Relaxed structures: SrCaSi4

Films of SrCaSi4 with (100) faces were cut to different thicknesses. Each has the bulk's composition, and bare surfaces. The in-plane lattice was held at the bulk's, and all atoms relaxed.

SrCaSi4 (I-4m2), relaxed in r2SCAN:
{"group": "I-4m2", "cell": {"a": 4.357, "c": 13.665}, "sites": [["Ca", "2d", 0, 0.5, 0.75], ["Si", "4e", 0, 0, 0.4144], ["Si", "4f", 0, 0.5, 0.1666], ["Sr", "2a", 0, 0, 0]]}

SrCaSi4 (I-4m2), relaxed in PBEsol:
{"group": "I-4m2", "cell": {"a": 4.307, "c": 13.595}, "sites": [["Ca", "2d", 0, 0.5, 0.75], ["Si", "4e", 0, 0, 0.4141], ["Si", "4f", 0, 0.5, 0.1661], ["Sr", "2a", 0, 0, 0]]}

The (100) surface of SrCaSi4 (I-4m2), 4.3 Å film, relaxed in r2SCAN:
12
Lattice="13.6649 0 0 0 4.3569 0 0 0 15.1534" pbc="T T F"
Sr 7.026 2.178 6.171
Si 9.161 0 6.416
Ca 3.115 0 6.6
Si 1.156 2.178 6.647
Si 11.431 0 6.868
Si 12.522 2.178 6.961
Si 5.689 0 8.193
Si 4.599 2.178 8.285
Si 7.988 0 8.506
Ca 9.947 2.178 8.553
Si 2.329 2.178 8.737
Sr 0.194 0 8.982

The (100) surface of SrCaSi4 (I-4m2), 4.3 Å film, relaxed in PBEsol:
12
Lattice="13.5947 0 0 0 4.3067 0 0 0 15.1534" pbc="T T F"
Sr 6.97 2.153 6.204
Si 9.094 0 6.409
Ca 3.121 0 6.61
Si 1.169 2.153 6.633
Si 11.364 0 6.867
Si 12.465 2.153 6.951
Si 5.667 0 8.202
Si 4.567 2.153 8.286
Si 7.966 0 8.52
Ca 9.919 2.153 8.544
Si 2.297 2.153 8.745
Sr 0.172 0 8.949

The (100) surface of SrCaSi4 (I-4m2), 6.5 Å film, relaxed in r2SCAN:
18
Lattice="13.6649 0 0 0 4.3569 0 0 0 17.3067" pbc="T T F"
Si 9.076 0 6.483
Si 11.383 0 6.474
Si 1.229 2.178 6.454
Sr 6.91 2.178 6.479
Si 12.545 2.178 6.468
Ca 3.251 0 6.701
Sr 0.007 0 8.653
Si 5.709 0 8.653
Si 8.078 0 8.653
Si 2.206 2.178 8.653
Si 4.535 2.178 8.653
Ca 10.243 2.178 8.653
Ca 3.251 0 10.606
Si 9.076 0 10.824
Si 11.383 0 10.833
Sr 6.91 2.178 10.827
Si 12.545 2.178 10.839
Si 1.229 2.178 10.853

The (100) surface of SrCaSi4 (I-4m2), 6.5 Å film, relaxed in PBEsol:
18
Lattice="13.5947 0 0 0 4.3067 0 0 0 17.3067" pbc="T T F"
Si 9.018 0 6.478
Si 11.325 0 6.518
Si 1.23 2.153 6.455
Sr 6.86 2.153 6.512
Si 12.48 2.153 6.506
Ca 3.253 0 6.719
Sr 0.014 0 8.653
Si 5.676 0 8.653
Si 8.039 0 8.653
Si 2.188 2.153 8.653
Si 4.515 2.153 8.653
Ca 10.189 2.153 8.653
Ca 3.253 0 10.588
Si 9.018 0 10.828
Si 11.325 0 10.788
Sr 6.86 2.153 10.795
Si 12.48 2.153 10.8
Si 1.23 2.153 10.852

The (100) surface of SrCaSi4 (I-4m2), 8.6 Å film, relaxed in r2SCAN:
24
Lattice="13.6649 0 0 0 4.3569 0 0 0 19.4601" pbc="T T F"
Sr 6.96 2.178 6.423
Si 9.124 0 6.485
Si 11.43 0 6.539
Si 12.517 2.178 6.548
Si 1.191 2.178 6.554
Ca 3.178 0 6.735
Si 5.663 0 8.464
Si 8.014 0 8.59
Si 4.562 2.178 8.554
Sr 13.652 0 8.747
Si 2.26 2.178 8.71
Ca 10.271 2.178 8.688
Si 9.093 0 10.75
Sr 6.819 2.178 10.713
Ca 3.439 0 10.772
Si 11.394 0 10.906
Si 1.181 2.178 10.87
Si 12.496 2.178 10.996
Ca 10.01 2.178 12.725
Si 5.684 0 12.912
Si 8.023 0 12.906
Si 4.598 2.178 12.921
Sr 0.128 0 13.037
Si 2.292 2.178 12.975

The (100) surface of SrCaSi4 (I-4m2), 8.6 Å film, relaxed in PBEsol:
24
Lattice="13.5947 0 0 0 4.3067 0 0 0 19.4601" pbc="T T F"
Si 9.064 0 6.489
Sr 6.906 2.153 6.476
Si 11.368 0 6.593
Si 1.195 2.153 6.563
Si 12.454 2.153 6.588
Ca 3.182 0 6.77
Si 5.632 0 8.502
Si 7.976 0 8.598
Si 4.543 2.153 8.585
Si 2.242 2.153 8.717
Ca 10.213 2.153 8.7
Sr 13.59 0 8.753
Si 9.04 0 10.743
Sr 6.793 2.153 10.707
Ca 3.415 0 10.76
Si 11.341 0 10.875
Si 1.178 2.153 10.862
Si 12.429 2.153 10.958
Ca 9.979 2.153 12.69
Si 5.656 0 12.872
Si 7.993 0 12.897
Si 4.571 2.153 12.867
Sr 0.109 0 12.984
Si 2.266 2.153 12.971

The (100) surface of SrCaSi4 (I-4m2), 10.8 Å film, relaxed in r2SCAN:
30
Lattice="13.6649 0 0 0 4.3569 0 0 0 21.6134" pbc="T T F"
Si 9.114 0 6.548
Si 11.422 0 6.46
Si 1.214 2.178 6.535
Sr 6.965 2.178 6.492
Si 12.524 2.178 6.487
Ca 3.205 0 6.746
Si 5.669 0 8.541
Si 4.564 2.178 8.579
Si 8.012 0 8.68
Sr 13.656 0 8.671
Si 2.265 2.178 8.712
Ca 10.253 2.178 8.658
Ca 3.447 0 10.807
Si 9.117 0 10.807
Si 11.395 0 10.807
Si 1.122 2.178 10.807
Sr 6.797 2.178 10.807
Si 12.451 2.178 10.807
Si 8.012 0 12.934
Sr 13.656 0 12.943
Si 2.265 2.178 12.902
Si 4.564 2.178 13.034
Ca 10.253 2.178 12.956
Si 5.669 0 13.073
Ca 3.205 0 14.868
Si 9.114 0 15.065
Si 1.214 2.178 15.079
Sr 6.965 2.178 15.121
Si 12.524 2.178 15.126
Si 11.422 0 15.153

The (100) surface of SrCaSi4 (I-4m2), 10.8 Å film, relaxed in PBEsol:
30
Lattice="13.5947 0 0 0 4.3067 0 0 0 21.6134" pbc="T T F"
Si 11.363 0 6.533
Si 1.213 2.153 6.549
Si 12.459 2.153 6.549
Si 9.056 0 6.56
Sr 6.91 2.153 6.551
Ca 3.21 0 6.788
Si 5.636 0 8.583
Si 4.544 2.153 8.611
Sr -0.001 0 8.697
Si 7.971 0 8.692
Si 2.249 2.153 8.722
Ca 10.195 2.153 8.688
Ca 3.426 0 10.807
Si 9.068 0 10.807
Si 11.345 0 10.807
Si 1.119 2.153 10.807
Sr 6.767 2.153 10.807
Si 12.387 2.153 10.807
Sr -0.001 0 12.916
Si 7.971 0 12.922
Si 2.249 2.153 12.892
Ca 10.195 2.153 12.925
Si 5.636 0 13.031
Si 4.544 2.153 13.003
Ca 3.21 0 14.826
Si 9.056 0 15.053
Si 11.363 0 15.08
Si 1.213 2.153 15.064
Sr 6.91 2.153 15.062
Si 12.459 2.153 15.064
